Relaxed structures: Cu8Zn4Si4TeSe15

A second Te atom was put on Se sites at different distances from the first, in Te-doped Cu2ZnSiSe4. All runs used one cell of 32 atoms, in which the atoms and the lattice relaxed.

Cu8Zn4Si4TeSe15 (P1), relaxed in HSE06:
32
Lattice="-0.0024 6.8576 6.502 0.0161 -6.8674 6.5122 7.8239 -0.0059 -6.4988" pbc="T T T"
Cu 5.859 1.194 -3.275
Zn 7.828 -2.391 -3.197
Se 5.776 -1.127 -2.446
Se 7.821 2.185 -2.227
Cu 1.948 -1.33 -0.061
Si 7.755 -4.553 0.031
Cu 5.87 -1.172 -0.023
Zn 4.005 2.448 0.022
Si 7.827 2.251 0.073
Se 5.934 -5.726 0.808
Se 7.789 -2.406 0.815
Se 5.972 1.132 0.821
Se 7.813 4.409 0.815
Te 1.907 1.073 0.856
Se 3.932 -2.213 1.012
Cu 5.849 1.183 3.243
Zn 7.83 -2.429 3.307
Si 3.927 -2.277 3.311
Si 3.92 4.586 3.298
Cu 2.001 1.178 3.399
Se 2.047 5.704 4.035
Se 3.941 -4.434 4.054
Se 2.067 -1.173 4.11
Se 5.789 -1.145 4.063
Se 3.945 2.443 4.097
Se 7.812 2.203 4.236
Cu 1.942 -1.224 6.535
Cu 5.914 -1.194 6.489
Zn 3.896 2.387 6.584
Se 1.859 1.126 7.332
Se 3.943 -2.175 7.513
Cu 1.98 1.191 9.772

Cu8Zn4Si4TeSe15 (P1), relaxed in PBEsol:
32
Lattice="-0.0025 6.7366 6.4263 0.0143 -6.7472 6.4373 7.7502 -0.0044 -6.4247" pbc="T T T"
Zn 7.752 -2.333 -3.164
Cu 5.809 1.172 -3.238
Se 5.743 -1.078 -2.394
Se 7.747 2.129 -2.243
Cu 1.933 -1.313 -0.062
Si 7.68 -4.464 0.028
Cu 5.809 -1.147 -0.026
Zn 3.97 2.405 0.011
Si 7.75 2.214 0.073
Se 5.862 -5.659 0.826
Se 7.713 -2.299 0.805
Se 5.887 1.087 0.834
Se 7.737 4.391 0.802
Te 1.911 1.038 0.864
Se 3.897 -2.161 0.955
Cu 5.797 1.162 3.203
Zn 7.751 -2.372 3.265
Si 3.887 -2.238 3.27
Si 3.882 4.5 3.26
Cu 1.982 1.155 3.363
Se 3.903 -4.416 4
Se 5.755 -1.094 4.039
Se 2.003 5.631 4.012
Se 2.02 -1.125 4.09
Se 7.742 2.144 4.14
Se 3.911 2.337 4.053
Cu 5.856 -1.174 6.409
Cu 1.92 -1.2 6.461
Zn 3.86 2.32 6.509
Se 1.861 1.074 7.276
Se 3.903 -2.109 7.384
Cu 1.96 1.164 9.659

Cu8Zn4Si4TeSe15 (P1), relaxed in r2SCAN:
32
Lattice="-0.0024 6.7974 6.4713 0.015 -6.8074 6.4818 7.7851 -0.0051 -6.469" pbc="T T T"
Cu 5.833 1.179 -3.262
Zn 7.789 -2.358 -3.185
Se 5.759 -1.102 -2.418
Se 7.782 2.159 -2.237
Cu 1.94 -1.316 -0.062
Si 7.714 -4.506 0.028
Cu 5.835 -1.157 -0.025
Zn 3.988 2.426 0.014
Si 7.787 2.233 0.072
Se 5.896 -5.693 0.821
Se 7.749 -2.349 0.811
Se 5.928 1.11 0.831
Se 7.772 4.401 0.81
Te 1.913 1.057 0.863
Se 3.913 -2.193 0.983
Cu 5.822 1.171 3.225
Zn 7.788 -2.396 3.288
Si 3.906 -2.258 3.292
Si 3.9 4.543 3.282
Cu 1.989 1.164 3.38
Se 3.921 -4.427 4.032
Se 2.023 5.667 4.032
Se 2.042 -1.148 4.108
Se 5.771 -1.118 4.058
Se 3.925 2.387 4.081
Se 7.776 2.177 4.191
Cu 1.931 -1.209 6.503
Cu 5.883 -1.181 6.453
Zn 3.878 2.348 6.552
Se 1.861 1.099 7.316
Se 3.922 -2.143 7.457
Cu 1.969 1.173 9.724

Cu4Zn2Si2TeSe7 (P1), close pair, relaxed in HSE06:
32
Lattice="-0.0049 6.8835 6.5488 0.0176 -6.8899 6.5555 7.8573 -0.0099 -6.5444" pbc="T T T"
Cu 5.876 1.226 -3.298
Se 5.813 -1.128 -2.51
Se 7.857 2.194 -2.232
Cu 1.831 -1.28 -0.144
Cu 6.011 -1.119 -0.101
Si 7.779 -4.561 0.033
Zn 4.021 2.431 0.061
Se 5.971 -5.758 0.82
Se 7.837 -2.42 0.832
Se 6.025 1.139 0.83
Se 7.828 4.415 0.837
Te 3.946 -2.181 0.942
Te 1.884 1.079 0.864
Zn 0.021 -2.397 3.329
Zn 7.848 -2.442 3.331
Cu 5.894 1.168 3.264
Si 3.937 4.594 3.319
Si 3.944 -2.28 3.432
Cu 1.988 1.163 3.416
Se 2.046 5.732 4.015
Se 3.96 -4.454 4.135
Se 5.826 -1.146 4.144
Se 3.959 2.427 4.076
Se 2.066 -1.172 4.192
Se 7.842 2.214 4.277
Cu 1.956 -1.234 6.613
Cu 5.937 -1.203 6.565
Si 0.013 2.274 6.619
Zn 3.911 2.29 6.561
Se 1.856 1.12 7.392
Se 3.96 -2.199 7.575
Cu 1.994 1.229 9.841

Cu4Zn2Si2TeSe7 (P1), close pair, relaxed in PBEsol:
32
Lattice="-0.0051 6.7612 6.469 0.0149 -6.7721 6.4804 7.7855 -0.0061 -6.4687" pbc="T T T"
Cu 5.827 1.207 -3.259
Se 5.786 -1.073 -2.461
Se 7.784 2.138 -2.251
Cu 1.814 -1.256 -0.148
Cu 5.953 -1.091 -0.105
Si 7.703 -4.47 0.029
Zn 3.986 2.387 0.051
Se 5.901 -5.693 0.843
Se 7.763 -2.311 0.819
Se 5.943 1.098 0.843
Se 7.751 4.398 0.82
Te 3.91 -2.141 0.891
Te 1.887 1.047 0.872
Cu 5.841 1.145 3.222
Zn 7.766 -2.386 3.287
Zn 0.024 -2.343 3.287
Si 3.9 4.51 3.283
Si 3.904 -2.245 3.391
Cu 1.97 1.14 3.381
Se 3.926 2.32 4.03
Se 1.999 5.662 3.983
Se 3.922 -4.44 4.079
Se 5.791 -1.095 4.116
Se 2.02 -1.125 4.169
Se 7.773 2.153 4.176
Cu 1.938 -1.212 6.536
Cu 5.876 -1.184 6.482
Si 0.011 2.235 6.541
Zn 3.876 2.212 6.487
Se 1.857 1.065 7.336
Se 3.921 -2.136 7.447
Cu 1.973 1.202 9.724

Cu4Zn2Si2TeSe7 (P1), close pair, relaxed in r2SCAN:
32
Lattice="-0.0055 6.8234 6.5162 0.0167 -6.8321 6.5253 7.822 -0.0085 -6.5139" pbc="T T T"
Cu 5.853 1.21 -3.283
Se 5.802 -1.101 -2.483
Se 7.82 2.169 -2.244
Cu 1.826 -1.261 -0.141
Cu 5.98 -1.103 -0.101
Si 7.739 -4.513 0.029
Zn 4.003 2.407 0.053
Se 5.935 -5.728 0.836
Se 7.803 -2.361 0.826
Se 5.984 1.12 0.84
Se 7.789 4.409 0.828
Te 3.929 -2.17 0.914
Te 1.886 1.067 0.873
Cu 5.869 1.153 3.245
Zn 0.022 -2.366 3.308
Zn 7.808 -2.41 3.31
Si 3.918 4.551 3.304
Si 3.925 -2.266 3.414
Cu 1.976 1.148 3.399
Se 2.021 5.697 4.011
Se 3.941 -4.452 4.112
Se 5.81 -1.121 4.137
Se 3.942 2.37 4.058
Se 2.043 -1.148 4.187
Se 7.808 2.187 4.229
Cu 5.906 -1.191 6.528
Zn 3.893 2.243 6.53
Cu 1.95 -1.219 6.578
Si 0.012 2.256 6.586
Se 1.857 1.091 7.376
Se 3.942 -2.169 7.519
Cu 1.982 1.209 9.792

Cu4Zn2Si2TeSe7 (Cc), middle pair, relaxed in HSE06:
{"group": "Cc", "cell": {"a": 13.062, "b": 13.788, "c": 10.216, "beta": 129.5}, "sites": [["Cu", "4a", 0.1237, 0.3355, 0.7488], ["Cu", "4a", 0.1382, 0.1648, 0.2568], ["Cu", "4a", 0.3685, 0.1532, 0.7475], ["Cu", "4a", 0.3748, 0.3391, 0.2482], ["Se", "4a", 0.0746, 0.4125, 0.499], ["Se", "4a", 0.0789, 0.0921, 0.0017], ["Se", "4a", 0.1917, 0.1655, 0.763], ["Se", "4a", 0.1933, 0.3359, 0.2582], ["Se", "4a", 0.3083, 0.425, 0.9961], ["Se", "4a", 0.315, 0.0707, 0.5018], ["Se", "4a", 0.4303, 0.1682, 0.2361], ["Si", "4a", 0.2464, 0.419, 0.4902], ["Si", "4a", 0.2547, 0.0852, 0.0009], ["Te", "4a", 0.4366, 0.3284, 0.744], ["Zn", "4a", 0.0034, 0.4232, 0.9969], ["Zn", "4a", 0.006, 0.0704, 0.5108]]}

Cu4Zn2Si2TeSe7 (Cc), middle pair, relaxed in PBEsol:
{"group": "Cc", "cell": {"a": 12.912, "b": 13.544, "c": 10.111, "beta": 129.47}, "sites": [["Cu", "4a", 0.1249, 0.3388, 0.7516], ["Cu", "4a", 0.1314, 0.1529, 0.2517], ["Cu", "4a", 0.3615, 0.1649, 0.743], ["Cu", "4a", 0.3766, 0.3349, 0.2516], ["Se", "4a", 0.0662, 0.1706, 0.7612], ["Se", "4a", 0.1847, 0.0752, 0.498], ["Se", "4a", 0.1923, 0.4203, 0.004], ["Se", "4a", 0.3053, 0.3335, 0.7441], ["Se", "4a", 0.3085, 0.1673, 0.2409], ["Se", "4a", 0.4243, 0.094, 0.9985], ["Se", "4a", 0.4287, 0.4115, 0.5001], ["Si", "4a", 0.2453, 0.085, 0.9996], ["Si", "4a", 0.2541, 0.4194, 0.51], ["Te", "4a", 0.0606, 0.327, 0.2533], ["Zn", "4a", 0.495, 0.0705, 0.4893], ["Zn", "4a", 0.4964, 0.4214, 0.0029]]}

Cu4Zn2Si2TeSe7 (Cc), middle pair, relaxed in r2SCAN:
{"group": "Cc", "cell": {"a": 13.004, "b": 13.669, "c": 10.169, "beta": 129.54}, "sites": [["Cu", "4a", 0.1232, 0.335, 0.7483], ["Cu", "4a", 0.138, 0.1649, 0.2566], ["Cu", "4a", 0.3686, 0.1535, 0.7481], ["Cu", "4a", 0.3749, 0.3387, 0.2484], ["Se", "4a", 0.0728, 0.4124, 0.4994], ["Se", "4a", 0.0773, 0.0929, 0.0015], ["Se", "4a", 0.1918, 0.1663, 0.761], ["Se", "4a", 0.1943, 0.3346, 0.2569], ["Se", "4a", 0.308, 0.4224, 0.9961], ["Se", "4a", 0.3153, 0.0731, 0.502], ["Se", "4a", 0.4325, 0.1695, 0.2377], ["Si", "4a", 0.2459, 0.4194, 0.4899], ["Si", "4a", 0.2547, 0.0851, 0.0007], ["Te", "4a", 0.4385, 0.3277, 0.7456], ["Zn", "4a", 0.0034, 0.4219, 0.9972], ["Zn", "4a", 0.0052, 0.0707, 0.5106]]}

Cu4Zn2Si2TeSe7 (P1), far pair, relaxed in HSE06:
32
Lattice="-0.0029 6.8816 6.5192 0.0339 -6.9013 6.5398 7.8737 -0.0115 -6.5107" pbc="T T T"
Cu 5.891 1.196 -3.282
Zn 7.877 -2.423 -3.209
Se 5.818 -1.14 -2.457
Se 7.855 2.207 -2.256
Cu 1.96 -1.36 -0.02
Cu 5.929 -1.174 -0.027
Si 7.801 2.301 0.046
Zn 4.012 2.45 0.041
Si 7.819 -4.59 0.057
Se 5.998 -5.75 0.825
Se 7.84 -2.438 0.824
Se 5.979 1.141 0.814
Se 7.822 4.454 0.814
Te 1.908 1.075 0.867
Se 3.981 -2.197 1.02
Cu 5.906 1.187 3.248
Zn 7.892 -2.433 3.321
Si 3.97 -2.294 3.32
Si 3.952 4.598 3.31
Cu 2.011 1.186 3.427
Se 4.005 -4.445 4.1
Se 2.09 -1.202 4.097
Se 5.833 -1.15 4.072
Se 3.987 2.447 4.089
Se 2.071 5.69 4.086
Se 7.871 2.197 4.274
Cu 1.975 -1.37 6.51
Cu 5.945 -1.184 6.502
Zn 4.027 2.44 6.571
Te 1.924 1.065 7.397
Se 3.997 -2.207 7.549
Cu 2.026 1.176 9.956

Cu4Zn2Si2TeSe7 (P1), far pair, relaxed in PBEsol:
32
Lattice="-0.0024 6.7587 6.4432 0.031 -6.78 6.4655 7.7965 -0.0086 -6.4371" pbc="T T T"
Zn 7.796 -2.364 -3.176
Cu 5.838 1.174 -3.245
Se 5.782 -1.088 -2.405
Se 7.781 2.149 -2.274
Cu 1.941 -1.341 -0.02
Cu 5.868 -1.149 -0.032
Si 7.719 2.268 0.044
Zn 3.977 2.396 0.034
Si 7.736 -4.501 0.055
Se 5.916 -5.679 0.843
Se 7.758 -2.33 0.812
Se 5.899 1.091 0.832
Se 7.742 4.439 0.801
Te 1.909 1.038 0.878
Se 3.944 -2.137 0.963
Cu 5.853 1.163 3.209
Zn 7.81 -2.375 3.278
Si 3.929 -2.257 3.281
Si 3.912 4.513 3.269
Cu 1.991 1.157 3.392
Se 5.797 -1.098 4.049
Se 3.949 2.341 4.039
Se 3.966 -4.428 4.05
Se 2.041 -1.154 4.077
Se 2.025 5.615 4.066
Se 7.795 2.139 4.18
Cu 1.956 -1.352 6.435
Cu 5.883 -1.159 6.422
Zn 3.991 2.386 6.488
Te 1.924 1.027 7.332
Se 3.958 -2.147 7.418
Cu 2.005 1.146 9.847

Cu4Zn2Si2TeSe7 (P1), far pair, relaxed in r2SCAN:
32
Lattice="-0.0028 6.8216 6.4896 0.0322 -6.8418 6.5109 7.834 -0.0101 -6.4825" pbc="T T T"
Cu 5.864 1.181 -3.269
Zn 7.836 -2.39 -3.199
Se 5.8 -1.114 -2.43
Se 7.816 2.181 -2.269
Cu 1.952 -1.344 -0.02
Cu 5.897 -1.158 -0.031
Si 7.757 2.287 0.043
Zn 3.992 2.419 0.034
Si 7.775 -4.545 0.054
Se 5.955 -5.715 0.838
Se 7.799 -2.382 0.818
Se 5.937 1.116 0.827
Se 7.781 4.45 0.808
Te 1.911 1.057 0.877
Se 3.963 -2.173 0.992
Cu 5.879 1.171 3.231
Zn 7.85 -2.4 3.302
Si 3.949 -2.277 3.303
Si 3.932 4.555 3.293
Cu 1.998 1.168 3.409
Se 3.984 -4.44 4.08
Se 2.065 -1.179 4.096
Se 5.815 -1.124 4.07
Se 3.967 2.392 4.07
Se 2.047 5.653 4.086
Se 7.831 2.171 4.232
Cu 1.967 -1.354 6.48
Cu 5.911 -1.168 6.469
Zn 4.007 2.409 6.535
Te 1.925 1.047 7.378
Se 3.977 -2.183 7.492
Cu 2.012 1.158 9.909
